Crystal record: Gd4BiSbO4 (Pmmn)

Gd4BiSbO4 was modelled from Gd2BiO2 (I4/mmm) by making a 2 + 2 superlattice of Bi and Sb (100) planes.

Our DFT code relaxed the cell in PBEsol, with our DFT code's soft PAW datasets, plane waves to 420 eV, Gaussian smearing of 0.1 eV. A copy was also relaxed with the hybrid HSE06 (our DFT code) and the machine-learned potential MACE-MPA-0.

Computing times, on virtual CPUs of a shared AMD EPYC server
Method | k-points | One run
PBEsol (our DFT code) | 9×4×3 | 3 min on 2 CPUs
r2SCAN (our DFT code) | 9×4×3 | 2.2 min on 4 CPUs
HSE06 (our DFT code) | 9×4×3 | 3 min on 16 CPUs
MACE-MPA-0 | n/a | under 1 s on 1 CPU
One run is the wall time to compute the 20-atom cell from scratch, at fixed geometry with those k-points, plus any analysis of its bands, orbitals and charges, which differs between methods.

PBEsol: Without U the 4f levels lie too near the Fermi level. HSE06: An open 4f shell can settle in one of several states, which need not be the lowest. HSE06 tends to make a metal's bands too wide and its moments too large, so a GGA is often nearer to measurement. Bulk Gd4BiSbO4 (2 + 2 superlattice) was computed with parallel spins. At its relaxed geometry under PBEsol, the lower of two antiparallel starts ends within 15 meV per magnetic atom, so the true order is left open.

Formation energy (eV/atom): PBEsol gives −2.732, HSE06 gives −2.747, MACE-MPA-0 gives −2.757
Spin moment per atom (μB): PBEsol gives 2.78, HSE06 gives 2.80
Volume per atom (Å³): PBEsol gives 19.90, HSE06 gives 20.61, MACE-MPA-0 gives 20.72
Bulk modulus (GPa): MACE-MPA-0 gives 74

It has no band gap in PBEsol, and the states at the Fermi level are mainly Sb p and Bi p. It has none in HSE06 either. OFR2 in the program VASP has no result, as it failed a test of convergence.

At 0 K, r2SCAN in our DFT code finds no imaginary vibration at the zone centre.

The crystal is orthorhombic, Pmmn (No. 59, origin choice 1), with a = 3.845 Å, b = 13.387 Å, c = 7.732 Å. Its sites are O 4e (0, 0.2492, 0.376), 4e (0, 0.2514, 0.874); Gd 4e (0, 0.3362, 0.623), 4e (0, 0.3344, 0.127); Sb 2a (0, 0, 0.627); Bi 2a (0, 0, 0.123).